Orthorhombic Ti2VMoTe8 from first principles

The starting structure is that of MoTe2 (P6_3/mmc), with 1/2 of the Mo replaced by Ti and 1/4 of the Mo replaced by V in one ordered arrangement.

The geometry is from r2SCAN+rVV10 (VASP, 500 eV cutoff) under symmetry constraints. Single-point runs followed with BEEF-vdW (VASP). Values from rev-vdW-DF2 (VASP) follow a separate relaxation.

Computing times, on virtual CPUs of a shared Intel Xeon server
Method | k-points | One run
r2SCAN+rVV10 (VASP) | 8×2×5 | not given
rev-vdW-DF2 (VASP) | 8×2×5 | not given
BEEF-vdW (VASP) | 8×2×5 | not given
PBEsol+DMFT (w2dynamics) | 10×6×2 | 14 min on 16 CPUs
One run is the wall time to compute the 12-atom cell from scratch, at fixed geometry with those k-points, plus any analysis of its bands, orbitals and charges, which differs between methods. DMFT's k-points and times are for primitive cells, which can have fewer atoms, and one run covers its bands and all the iterations of its loop.

r2SCAN+rVV10 tends to overstate a metal's moments. BEEF-vdW is a GGA with nonlocal correlation for dispersion forces, fitted with surface chemistry in mind. The density of states is a broadened average over interpolated bands, and can be 20% or more from the value at the Fermi level itself. The spins were started parallel, and another order may lie lower.

Formation energy (eV/atom): r2SCAN+rVV10 gives −0.512, rev-vdW-DF2 gives −0.420
Spin moment per atom (μB): r2SCAN+rVV10 gives 0.06, rev-vdW-DF2 gives 0.05, BEEF-vdW gives 0.06
Volume per atom (Å³): r2SCAN+rVV10 gives 26.88, rev-vdW-DF2 gives 26.10
Density of states within 0.4 eV of E_F (states/eV per atom): r2SCAN+rVV10 gives 0.44, rev-vdW-DF2 gives 0.65, BEEF-vdW gives 0.58

It has no band gap in r2SCAN+rVV10, and the states at the Fermi level are mainly Ti d and Te p. Dynamical mean-field theory (PBEsol+DMFT in w2dynamics; U = 3.2 eV and J = 0.53 eV on Mo d; U = 3.7 eV and J = 0.57 eV on Ti d; U = 4.9 eV and J = 0.64 eV on V d; a static U of 2 eV on Te p) describes the paramagnet at 600 K. Such results depend on U and J, and some true Mott insulators stay metals. The paramagnet is a Fermi liquid. It has a mass enhancement of 1.4 and no large unscreened d moment.

The crystal is orthorhombic (Pmm2). Its primitive cell in extended XYZ format, in Å:
12
Lattice="3.6661 0 0 0 13.751 0 0 0 6.3995" pbc="T T T"
Ti 0 6.875 5.35
Ti 1.833 6.875 2.15
V 0 0 1.046
Mo 1.833 0 4.276
Te 1.833 5.097 4.275
Te 0 12.009 5.325
Te 0 1.742 5.325
Te 1.833 8.654 4.275
Te 0 5.098 1.077
Te 1.833 12.041 2.111
Te 1.833 1.71 2.111
Te 0 8.653 1.077